Relaxed structures: Ba3Rh2BiO9

One point defect at a time was put into Ba3Rh2BiO9: Ba vacancy (site 2 of 2); O interstitial; Bi interstitial. The perfect cell has 30 atoms. Its lattice was held, and the atoms relaxed.

Ba3Rh2BiO9 (P-3m1), spin-polarized, relaxed in r2SCAN:
{"group": "P-3m1", "cell": {"a": 5.854, "c": 7.203}, "sites": [["Ba", "1a", 0, 0, 0], ["Ba", "2d", "1/3", "2/3", 0.3244], ["Bi", "1b", 0, 0, 0.5], ["O", "3e", 0, 0.5, 0], ["O", "6i", 0.1779, 0.3558, 0.6836], ["Rh", "2d", "1/3", "2/3", 0.8461]]}

Ba3Rh2BiO9 (P-3m1), spin-polarized, relaxed in PBEsol:
{"group": "P-3m1", "cell": {"a": 5.815, "c": 7.169}, "sites": [["Ba", "1a", 0, 0, 0], ["Ba", "2d", "1/3", "2/3", 0.6774], ["Bi", "1b", 0, 0, 0.5], ["O", "3e", 0, 0.5, 0], ["O", "6i", 0.1779, 0.3558, 0.3155], ["Rh", "2d", "1/3", "2/3", 0.1532]]}

Ba3Rh2BiO9 (P-3m1), spin-polarized, relaxed in r2SCAN+rVV10:
{"group": "P-3m1", "cell": {"a": 5.834, "c": 7.173}, "sites": [["Ba", "1a", 0, 0, 0], ["Ba", "2d", "1/3", "2/3", 0.6745], ["Bi", "1b", 0, 0, 0.5], ["O", "3e", 0, 0.5, 0], ["O", "6i", 0.1779, 0.3557, 0.3169], ["Rh", "2d", "1/3", "2/3", 0.1535]]}

A neutral Ba vacancy (site 2 of 2) in Ba3Rh2BiO9 (P-3m1), 30-atom cell, spin-polarized, relaxed in r2SCAN:
29
Lattice="5.8541 0 0 -2.9271 5.0698 0 0 0 14.4052" pbc="T T T"
Ba 0 0 0.046
Rh 2.927 1.69 1.124
O 1.576 0.91 2.237
O 4.277 0.91 2.237
O 2.927 3.249 2.237
Bi 0 0 3.466
Ba 2.927 1.69 4.711
O 0 1.764 5.034
O -1.399 4.188 5.033
O 1.399 4.188 5.034
Rh 0 3.38 6.069
Ba 0 0 7.2
O -1.46 2.537 7.239
O 1.46 2.537 7.24
O 0 5.066 7.239
Rh 2.927 1.69 8.318
O 1.565 0.903 9.499
O 4.289 0.903 9.499
O 2.927 3.263 9.499
Ba 0 3.38 9.575
Bi 0 0 10.845
Ba 2.927 1.69 12.055
O 0 1.808 12.129
O -1.361 4.166 12.13
O 1.361 4.166 12.129
Rh 0 3.38 13.355
O 2.927 0.044 14.323
O 1.502 2.513 14.323
O 4.352 2.513 14.323

A neutral Ba vacancy (site 2 of 2) in Ba3Rh2BiO9 (P-3m1), 30-atom cell, spin-polarized, relaxed in PBEsol:
29
Lattice="5.8152 0 0 -2.9076 5.0361 0 0 0 14.3386" pbc="T T T"
Ba -0.001 0 0.05
Rh 2.907 1.679 1.114
O 1.564 0.903 2.223
O 4.25 0.904 2.223
O 2.907 3.23 2.223
Bi 0 0 3.467
Ba 2.908 1.678 4.692
O 0.002 1.741 5.019
O -1.398 4.165 5.017
O 1.401 4.163 5.019
Rh 0 3.357 6.051
Ba 0.001 0 7.168
O -1.447 2.523 7.208
O 1.445 2.523 7.21
O 0 5.028 7.208
Rh 2.908 1.679 8.273
O 1.557 0.898 9.446
O 4.259 0.898 9.445
O 2.909 3.238 9.446
Ba 0 3.357 9.524
Bi 0 0 10.796
Ba 2.907 1.679 12.012
O -0.001 1.802 12.077
O -1.348 4.136 12.078
O 1.347 4.136 12.077
Rh 0 3.358 13.297
O 2.907 0.055 14.244
O 1.501 2.491 14.244
O 4.314 2.491 14.244

A neutral Ba vacancy (site 2 of 2) in Ba3Rh2BiO9 (P-3m1), 30-atom cell, spin-polarized, relaxed in r2SCAN+rVV10:
29
Lattice="5.8341 0 0 -2.917 5.0525 0 0 0 14.347" pbc="T T T"
Ba 0 0 0.045
Rh 2.917 1.684 1.117
O 1.569 0.906 2.23
O 4.265 0.906 2.23
O 2.917 3.241 2.23
Bi 0 0 3.454
Ba 2.917 1.684 4.69
O 0 1.754 5.012
O -1.398 4.175 5.012
O 1.398 4.175 5.012
Rh 0 3.368 6.046
Ba 0 0 7.174
O -1.454 2.529 7.21
O 1.454 2.529 7.21
O 0 5.047 7.21
Rh 2.917 1.684 8.284
O 1.556 0.898 9.463
O 4.278 0.898 9.463
O 2.917 3.256 9.463
Ba 0 3.368 9.543
Bi 0 0 10.803
Ba 2.917 1.684 12
O 0 1.801 12.076
O -1.358 4.152 12.076
O 1.358 4.152 12.076
Rh 0 3.368 13.304
O 2.917 0.047 14.264
O 1.499 2.503 14.264
O 4.335 2.503 14.264

A neutral O interstitial in Ba3Rh2BiO9 (P-3m1), 30-atom cell, spin-polarized, relaxed in r2SCAN:
31
Lattice="5.8541 0 0 -2.9271 5.0698 0 0 0 14.4052" pbc="T T T"
O -0.004 5.029 0.024
Rh 3.031 1.711 1.05
O 1.611 1.042 2.156
O 3.078 3.339 2.184
Ba 0.157 3.406 2.217
O 4.362 0.898 2.257
Bi 0.183 0.061 3.535
O -0.872 4.331 4.474
Ba 3.044 1.737 4.58
O 0.29 1.895 4.861
O 1.834 4.156 4.986
Rh 0.22 3.569 5.911
O -1.534 2.943 6.479
O 2.987 0.218 6.957
Ba -0.051 0.194 7.17
O 1.348 2.654 7.374
O 4.209 2.798 7.853
Rh 2.753 1.641 8.42
O 1.426 0.545 9.343
O 4.153 0.734 9.487
Ba 0 3.352 9.758
O 2.638 2.97 9.855
Bi 2.879 4.991 10.798
Ba 2.923 1.617 12.116
O 0.064 1.792 12.078
O -1.406 4.126 12.15
O 1.319 4.246 12.181
Rh 0.026 3.352 13.284
O 1.595 2.571 14.31
O -1.35 2.446 14.37
Ba -2.86 5.063 14.369

A neutral O interstitial in Ba3Rh2BiO9 (P-3m1), 30-atom cell, spin-polarized, relaxed in PBEsol (doubtful):
31
Lattice="5.8152 0 0 -2.9076 5.0361 0 0 0 14.3386" pbc="T T T"
O -0.068 4.98 0.04
Rh 3.013 1.687 1.044
O 1.561 1.069 2.132
O 3.096 3.306 2.161
Ba 0.151 3.372 2.189
O 4.303 0.842 2.252
Bi 0.187 0.059 3.535
O -0.818 4.318 4.421
Ba 3.031 1.726 4.543
O 0.295 1.877 4.835
O 1.873 4.08 5.021
Rh 0.222 3.559 5.895
O -1.508 2.927 6.453
O 3.013 0.302 6.87
Ba -0.08 0.247 7.134
O 1.234 2.632 7.398
O 4.129 2.822 7.815
Rh 2.716 1.641 8.373
O 1.439 0.472 9.246
O 4.136 0.737 9.433
Ba -0.009 3.329 9.726
O 2.579 2.921 9.847
Bi 2.857 4.958 10.733
O 0.121 1.785 12.016
Ba 2.913 1.61 12.079
O -1.41 4.062 12.107
O 1.295 4.273 12.136
Rh 0.034 3.325 13.224
O 1.631 2.603 14.228
O -1.299 2.359 14.304
Ba -2.835 5.018 14.303

A neutral O interstitial in Ba3Rh2BiO9 (P-3m1), 30-atom cell, spin-polarized, relaxed in r2SCAN+rVV10:
31
Lattice="5.8341 0 0 -2.917 5.0525 0 0 0 14.347" pbc="T T T"
O -0.007 5.009 0.025
Rh 3.022 1.703 1.046
O 1.598 1.035 2.146
O 4.349 0.887 2.25
O 3.071 3.328 2.178
Ba 0.157 3.391 2.21
Bi 0.182 0.061 3.523
O -0.873 4.314 4.451
Ba 3.036 1.729 4.56
O 0.285 1.881 4.84
O 1.829 4.135 4.961
Rh 0.215 3.557 5.888
O -1.537 2.935 6.45
O 2.976 0.227 6.925
Ba -0.054 0.198 7.141
O 1.336 2.651 7.347
O 4.191 2.802 7.824
Rh 2.743 1.64 8.385
O 1.426 0.539 9.31
O 4.146 0.735 9.448
Ba -0.001 3.339 9.72
O 2.631 2.964 9.821
Bi 2.869 4.975 10.753
O 0.069 1.782 12.027
Ba 2.915 1.611 12.066
O -1.403 4.11 12.097
O 1.32 4.237 12.133
Rh 0.027 3.339 13.231
O -1.343 2.434 14.311
O 1.593 2.564 14.253
Ba -2.849 5.044 14.312

A neutral Bi interstitial in Ba3Rh2BiO9 (P-3m1), 30-atom cell, spin-polarized, relaxed in r2SCAN:
31
Lattice="5.8541 0 0 -2.9271 5.0698 0 0 0 14.4052" pbc="T T T"
Rh 3.012 1.613 0.962
Ba 0.089 3.354 2.046
O 4.312 0.635 2.073
O 1.565 0.885 2.085
O 3.112 3.192 2.109
Bi 2.926 5.03 3.457
Ba 2.964 1.665 4.229
O -0.377 1.98 4.168
O 1.393 4.228 4.772
O -1.385 4.653 5.219
Bi -0.092 3.033 5.946
Rh 1.66 1.006 6.658
O 4.006 2.255 6.859
Ba 2.504 4.536 7.343
O -0.086 4.77 7.576
O 1.362 2.348 7.981
Rh 3.043 1.516 8.571
O 4.659 0.899 9.426
O 3.215 3.17 9.613
Ba 0.049 3.296 9.909
O 1.972 0.724 9.998
Bi -2.772 4.998 10.849
Ba 3.074 1.645 12.126
O 1.382 4.165 12.084
O 0.157 1.701 12.155
O -1.374 3.969 12.213
Rh 0.106 3.31 13.269
O 1.658 2.578 14.307
Ba -2.826 5.006 14.334
O -0.013 5.033 14.271
O -1.243 2.374 14.385

A neutral Bi interstitial in Ba3Rh2BiO9 (P-3m1), 30-atom cell, spin-polarized, relaxed in PBEsol:
31
Lattice="5.8152 0 0 -2.9076 5.0361 0 0 0 14.3386" pbc="T T T"
Rh 2.989 1.608 0.961
Ba 0.082 3.323 2.022
O 4.251 0.588 2.059
O 1.523 0.924 2.067
O 3.127 3.186 2.102
Bi 2.9 4.986 3.439
O -0.414 1.98 4.128
Ba 2.922 1.636 4.194
O 1.372 4.171 4.758
O -1.392 4.641 5.204
Bi -0.105 2.978 5.928
Rh 1.632 0.981 6.64
O 3.898 2.202 6.784
Ba 2.467 4.464 7.278
O -0.092 4.71 7.569
O 1.347 2.307 7.981
Rh 3.045 1.502 8.535
O 4.704 0.927 9.287
O 3.235 3.156 9.548
Ba 0.072 3.289 9.893
O 2.051 0.718 10
Bi -2.743 4.98 10.789
O 1.377 4.195 12.037
O 0.194 1.709 12.103
Ba 3.058 1.657 12.114
O -1.382 3.921 12.16
Rh 0.107 3.306 13.213
O 1.674 2.633 14.243
O -0.078 5.009 14.201
O -1.211 2.304 14.332
Ba -2.812 4.982 14.267

A neutral Bi interstitial in Ba3Rh2BiO9 (P-3m1), 30-atom cell, spin-polarized, relaxed in r2SCAN+rVV10:
31
Lattice="5.8341 0 0 -2.917 5.0525 0 0 0 14.347" pbc="T T T"
Rh 3.002 1.612 0.955
Ba 0.089 3.353 2.034
O 4.296 0.636 2.067
O 1.555 0.895 2.079
O 3.101 3.196 2.096
Bi 2.926 5.017 3.444
O -0.365 1.984 4.143
Ba 2.963 1.673 4.214
O 1.395 4.227 4.771
O -1.373 4.629 5.185
Bi -0.073 3.021 5.925
Rh 1.662 1.001 6.618
O 4.01 2.244 6.843
Ba 2.509 4.525 7.327
O -0.08 4.741 7.545
O 1.354 2.338 7.943
Rh 3.03 1.505 8.537
O 4.634 0.885 9.412
O 3.186 3.16 9.586
O 1.94 0.708 9.946
Ba 0.046 3.277 9.866
Bi -2.77 4.972 10.817
O 1.381 4.165 12.025
Ba 3.056 1.63 12.073
O 0.161 1.681 12.099
O -1.384 3.947 12.162
Rh 0.103 3.296 13.214
O 1.651 2.577 14.241
O -0.022 5.02 14.207
O -1.242 2.354 14.323
Ba -2.82 4.991 14.279
